Computed properties of VCoMg (P4/nmm)

VCoMg was modelled from VCoZn (P4/nmm) by replacing Zn by Mg.

How was it computed?
The geometry is from r2SCAN (our DFT code, 500 eV cutoff) under symmetry constraints. Single-point runs followed with the hybrid HSE06 (VASP). Values from PBEsol (our DFT code) and the machine-learned potential SevenNet-l3i5 follow a separate relaxation.

Computing times, on virtual CPUs of a shared AMD EPYC server
Method | k-points | One run
r2SCAN (our DFT code) | 13×13×4 | 44 s on 1 CPU
r2SCAN (VASP) | 13×13×4 | not given
PBEsol (our DFT code) | 13×13×4 | 27 s on 1 CPU
r2SCAN+SOC (VASP) | 13×13×4 | not given
revTPSS (VASP) | 13×13×4 | not given
MS0 (VASP) | 13×13×4 | not given
HSE06 (VASP) | 10×10×4 | not given
SevenNet-l3i5 | n/a | under 1 s on 1 CPU
PBEsol+DMFT (w2dynamics) | 16×16×4 | not given
One run is the wall time to compute the 6-atom cell from scratch, at fixed geometry with those k-points, plus any analysis of its bands, orbitals and charges, which differs between methods. HSE06 (VASP) takes its exact exchange from every second k-point along each axis. DMFT's k-points and times are for primitive cells, which can have fewer atoms, and one run covers its bands and all the iterations of its loop.

The properties listed below are for a state with no moment on Co. HSE06 tends to make a metal's bands too wide and its moments too large, so a GGA is often nearer to measurement. The density of states is a broadened average over interpolated bands, and can be 20% or more from the value at the Fermi level itself.

Where are the atoms?
The crystal is tetragonal (P4/nmm). Its primitive cell in POSCAR format:
VCoMg
1.0
-2.8678 0 0
0 -2.8678 0
0 0 10.3621
V Co Mg
2 2 2
Direct
0.5 0 0.0784
0 0.5 0.9216
0.5 0 0.7989
0 0.5 0.2011
0.5 0 0.3733
0 0.5 0.6267

What does the calculation predict?
Property | r2SCAN | HSE06 | PBEsol | SevenNet-l3i5
Formation energy (eV/atom) | −0.038 | n/a | −0.116 | −0.110
Volume per atom (Å³) | 14.20 | n/a | 14.06 | 14.25
Bulk modulus (GPa) | n/a | n/a | 101 | 98
Density of states at E_F (states/eV per atom) | 0.61 | 0.30 | 0.67 | n/a
Shear modulus (GPa) | n/a | n/a | 64 | 38
Debye temperature from elasticity (K) | n/a | n/a | 476 | 373
Highest phonon at Γ (cm⁻¹) | 340 | n/a | 332 | 304

It has no band gap in r2SCAN, and the states at the Fermi level are mainly Co d and V d. It has none in HSE06 either. The hybrid HSE06 in our DFT code has no result, as its electronic state failed the program's own checks. Dynamical mean-field theory (PBEsol+DMFT in w2dynamics; U = 7.3 eV and J = 0.88 eV on Co d; U = 4.9 eV and J = 0.64 eV on V d) describes the paramagnet at 600 K. Such results depend on U and J. The paramagnet is a Fermi liquid. It has a mass enhancement of 1.4 and no large unscreened d moment.

What is known of its stability?
At 0 K, r2SCAN finds no imaginary vibration at the zone centre.